Relaxed structures: MnFeCo3Ni3

Biaxial strain was applied to MnFeCo3Ni3 in the (0001) plane. Positive strain is tensile. Indices refer to the conventional cell of the ordered crystal (R-3m). On the cubic axes of the simpler crystal in which Co and Ni aren't told apart, (0001) is of the type {111}. The atoms and the rest of the lattice relaxed, so that the only stress is the imposed one.

MnFeCo3Ni3 (R-3m), spin-polarized, relaxed in PBEsol (VASP):
{"group": "R-3m", "cell": {"a": 4.922, "c": 12.127}, "sites": [["Co", "9d", 0, 0.5, 0.5], ["Fe", "3b", 0, 0, 0.5], ["Mn", "3a", 0, 0, 0], ["Ni", "9e", 0, 0.5, 0]]}

MnFeCo3Ni3 (R-3m), -0.8% biaxial strain in the (0001) plane, spin-polarized, relaxed in PBEsol (VASP):
{"group": "R-3m", "cell": {"a": 4.882, "c": 12.166}, "sites": [["Co", "9d", 0, 0.5, 0.5], ["Fe", "3b", 0, 0, 0.5], ["Mn", "3a", 0, 0, 0], ["Ni", "9e", 0, 0.5, 0]]}

MnFeCo3Ni3 (R-3m), +0.8% biaxial strain in the (0001) plane, spin-polarized, relaxed in PBEsol (VASP):
{"group": "R-3m", "cell": {"a": 4.961, "c": 12.086}, "sites": [["Co", "9d", 0, 0.5, 0.5], ["Fe", "3b", 0, 0, 0.5], ["Mn", "3a", 0, 0, 0], ["Ni", "9e", 0, 0.5, 0]]}

MnFeCo3Ni3 (R-3m), +1.6% biaxial strain in the (0001) plane, spin-polarized, relaxed in PBEsol (VASP):
{"group": "R-3m", "cell": {"a": 5.0, "c": 12.044}, "sites": [["Co", "9d", 0, 0.5, 0.5], ["Fe", "3b", 0, 0, 0.5], ["Mn", "3a", 0, 0, 0], ["Ni", "9e", 0, 0.5, 0]]}

MnFeCo3Ni3 (R-3m), +1.6% biaxial strain in the (0001) plane, other dimensions held, spin-polarized, relaxed in PBEsol (VASP):
{"group": "R-3m", "cell": {"a": 5.0, "c": 12.127}, "sites": [["Co", "9d", 0, 0.5, 0.5], ["Fe", "3b", 0, 0, 0.5], ["Mn", "3a", 0, 0, 0], ["Ni", "9e", 0, 0.5, 0]]}
